Relaxed structures: InAlSb2

In strained InAlSb2, one Al atom in 9 was replaced by Si or Sn. All runs used one cell of 36 atoms, in which the atoms and the lattice normal to the strained plane relaxed.

InAlSb2 (P3m1), under -1.2% of biaxial strain in the (0001) plane, relaxed in PBE (VASP):
{"group": "P3m1", "cell": {"a": 4.477, "c": 7.502}, "sites": [["Al", "1a", 0, 0, 0.4999], ["In", "1b", "1/3", "2/3", 0.9957], ["Sb", "1a", 0, 0, 0.1404], ["Sb", "1b", "1/3", "2/3", 0.6138]]}

Si substituting for Al in InAlSb2 (P3m1), under -1.2% of biaxial strain in the (0001) plane, 1 in 9, relaxed in PBE (VASP):
{"group": "R3m", "cell": {"a": 13.431, "c": 22.529}, "sites": [["Al", "3a", 0, 0, 0.1663], ["Al", "3a", 0, 0, 0.5007], ["Al", "18c", 0.0005, 0.3322, 0.1662], ["In", "9b", 0.2211, 0.1106, 0.9974], ["In", "9b", 0.2213, 0.1106, 0.3318], ["In", "9b", 0.2216, 0.4432, 0.3336], ["Sb", "3a", 0, 0, 0.0465], ["Sb", "3a", 0, 0, 0.3811], ["Sb", "3a", 0, 0, 0.7158], ["Sb", "9b", 0.2215, 0.1107, 0.5392], ["Sb", "9b", 0.2216, 0.1108, 0.8695], ["Sb", "9b", 0.2217, 0.1108, 0.2047], ["Sb", "18c", 0.0004, 0.3321, 0.0466], ["Si", "3a", 0, 0, 0.8337]]}

Sn substituting for Al in InAlSb2 (P3m1), under -1.2% of biaxial strain in the (0001) plane, 1 in 9, relaxed in PBE (VASP):
{"group": "R3m", "cell": {"a": 13.431, "c": 22.716}, "sites": [["Al", "3a", 0, 0, 0.1657], ["Al", "3a", 0, 0, 0.4997], ["Al", "18c", 0.0009, 0.3364, 0.8327], ["In", "9b", 0.2204, 0.4408, 0.3307], ["In", "9b", 0.2213, 0.4426, 0.6666], ["In", "9b", 0.2219, 0.1109, 0.3315], ["Sb", "3a", 0, 0, 0.0461], ["Sb", "3a", 0, 0, 0.3805], ["Sb", "3a", 0, 0, 0.7067], ["Sb", "9b", 0.2146, 0.4292, 0.5405], ["Sb", "9b", 0.2219, 0.1109, 0.2047], ["Sb", "9b", 0.2222, 0.1111, 0.5378], ["Sb", "18c", 0.0001, 0.3326, 0.3807], ["Sn", "3a", 0, 0, 0.8339]]}
